Relaxed structures: Ba2BiPbO6

In Ba2BiPbO6, every O atom was replaced by C, N or S. Each began in the structure of Ba2BiPbO6, and the atoms and the lattice relaxed within its symmetry.

Ba2BiPbO6 (C2/m), relaxed in PBE (VASP):
{"group": "C2/m", "cell": {"a": 10.699, "b": 6.173, "c": 6.216, "beta": 125.44}, "sites": [["Ba", "4i", 0.2497, 0, 0.7427], ["Bi", "2d", 0, 0.5, 0.5], ["O", "4i", 0.2479, 0.5, 0.8191], ["O", "8j", 0.0397, 0.2512, 0.2922], ["Pb", "2a", 0, 0, 0]]}

Ba2BiPbO6 (C2/m), relaxed in revPBE (our DFT code):
{"group": "C2/m", "cell": {"a": 10.78, "b": 6.224, "c": 6.257, "beta": 125.39}, "sites": [["Ba", "4i", 0.2497, 0, 0.7423], ["Bi", "2d", 0, 0.5, 0.5], ["O", "4i", 0.2472, 0.5, 0.8179], ["O", "8j", 0.0395, 0.2517, 0.2925], ["Pb", "2a", 0, 0, 0]]}

Ba2BiPbO6 (C2/m), relaxed in PBEsol (SIESTA):
{"group": "C2/m", "cell": {"a": 10.652, "b": 6.12, "c": 6.207, "beta": 125.54}, "sites": [["Ba", "4i", 0.2499, 0, 0.7416], ["Bi", "2d", 0, 0.5, 0.5], ["O", "4i", 0.2491, 0.5, 0.8273], ["O", "8j", 0.0454, 0.2499, 0.2967], ["Pb", "2a", 0, 0, 0]]}

Ba2BiPbS6 (C2/m), unstable to distortion according to a learned potential, relaxed in revPBE (our DFT code):
{"group": "C2/m", "cell": {"a": 12.996, "b": 7.372, "c": 7.534, "beta": 125.03}, "sites": [["Ba", "4i", 0.2494, 0, 0.7323], ["Bi", "2d", 0, 0.5, 0.5], ["Pb", "2a", 0, 0, 0], ["S", "4i", 0.2494, 0.5, 0.8441], ["S", "8j", 0.0617, 0.2487, 0.3122]]}

Ba2BiPbS6 (C2/m), unstable to distortion according to a learned potential, relaxed in r2SCAN (our DFT code):
{"group": "C2/m", "cell": {"a": 12.678, "b": 7.239, "c": 7.462, "beta": 125.28}, "sites": [["Ba", "4i", 0.2484, 0, 0.7362], ["Bi", "2d", 0, 0.5, 0.5], ["Pb", "2a", 0, 0, 0], ["S", "4i", 0.2499, 0.5, 0.8401], ["S", "8j", 0.0555, 0.2482, 0.3067]]}

Ba2BiPbS6 (C2/m), unstable to distortion according to a learned potential, relaxed in PBEsol (SIESTA):
{"group": "C2/m", "cell": {"a": 12.738, "b": 7.155, "c": 7.52, "beta": 125.16}, "sites": [["Ba", "4i", 0.2481, 0, 0.7376], ["Bi", "2d", 0, 0.5, 0.5], ["Pb", "2a", 0, 0, 0], ["S", "4i", 0.2496, 0, 0.1527], ["S", "8j", 0.0649, 0.2467, 0.3149]]}

Ba2BiPbN6 (C2/m), held on the lattice of Ba2BiPbO6, relaxed in PBE (VASP):
{"group": "C2/m", "cell": {"a": 10.699, "b": 6.173, "c": 6.216, "beta": 125.44}, "sites": [["Ba", "4i", 0.2498, 0.5, 0.248], ["Bi", "2d", 0, 0.5, 0.5], ["N", "4i", 0.2484, 0.5, 0.7633], ["N", "8j", 0.0035, 0.253, 0.2555], ["Pb", "2a", 0, 0, 0]]}

Ba2BiPbN6 (C2/m), held on the lattice of Ba2BiPbO6, relaxed in revPBE (our DFT code):
{"group": "C2/m", "cell": {"a": 10.78, "b": 6.224, "c": 6.257, "beta": 125.39}, "sites": [["Ba", "4i", 0.2498, 0.5, 0.2491], ["Bi", "2d", 0, 0.5, 0.5], ["N", "4i", 0.2479, 0.5, 0.758], ["N", "8j", 0.0034, 0.2531, 0.2557], ["Pb", "2a", 0, 0, 0]]}

Ba2BiPbN6 (C2/m), held on the lattice of Ba2BiPbO6, relaxed in PBEsol (SIESTA):
{"group": "C2/m", "cell": {"a": 10.653, "b": 6.12, "c": 6.207, "beta": 125.54}, "sites": [["Ba", "4i", 0.25, 0, 0.7495], ["Bi", "2d", 0, 0.5, 0.5], ["N", "4i", 0.2483, 0.5, 0.8104], ["N", "8j", 0.0366, 0.2535, 0.2858], ["Pb", "2a", 0, 0, 0]]}
